Crystal record: In4As3Sb (Pc)

This crystal was derived from In4P3Sb (I-42m; itself made from InP by substitution) by replacing P by As, then rearranging the As and Sb atoms into a pattern of space group Pc.

How was it computed?
The geometry is from PBEsol (VASP, 450 eV cutoff) under symmetry constraints. Values from the machine-learned potential PET-OMat-S follow a separate relaxation.

Computing times, on virtual CPUs of a shared server
Method | k-points | One run
PBEsol (VASP) | 4×4×3 | 3.1 min on 4 CPUs
r2SCAN (VASP) | 4×4×3 | 4.5 min on 8 CPUs
r2SCANh (VASP) | 2×2×2 | 13 min on 8 CPUs
PET-OMat-S | n/a | under 1 s on 1 CPU
One run is the wall time to compute the 16-atom cell from scratch, at fixed geometry with those k-points, plus any analysis of its bands, orbitals and charges, which differs between methods.

Where are the atoms?
The crystal is monoclinic (Pc). Its primitive cell in extended XYZ format, in Å:
16
Lattice="-3.0984 -3.0984 -6.1795 -3.105 -3.105 6.1861 -6.2126 6.2126 0" pbc="T T T"
As -9.276 3.083 -0.002
As -3.135 3.128 0.005
As -3.081 -0.025 -3.085
As -9.338 0.047 -3.092
As -6.228 3.129 -3.086
As -9.292 3.095 -6.176
Sb -6.188 -3.108 -3.085
Sb -6.218 0.021 0.005
In -4.64 -1.701 1.526
In -7.768 1.563 -4.616
In -7.821 1.625 1.628
In -4.592 -1.484 -4.713
In -7.759 4.653 -1.526
In -7.909 -1.529 -1.564
In -10.796 1.502 -1.461
In -4.594 1.617 -1.623

What is known of its stability?
At 0 K, PET-OMat-S finds no imaginary vibration at the zone centre.

What does the calculation predict?
Property | Method and value
Formation energy (eV/atom) | PBEsol gives −0.152, PET-OMat-S gives −0.194
Volume per atom (Å³) | PBEsol gives 29.79, PET-OMat-S gives 31.32
Bulk modulus (GPa) | PET-OMat-S gives 44

It has no band gap in PBEsol. The tight-binding model GFN1-xTB has no result, as it failed a test of convergence.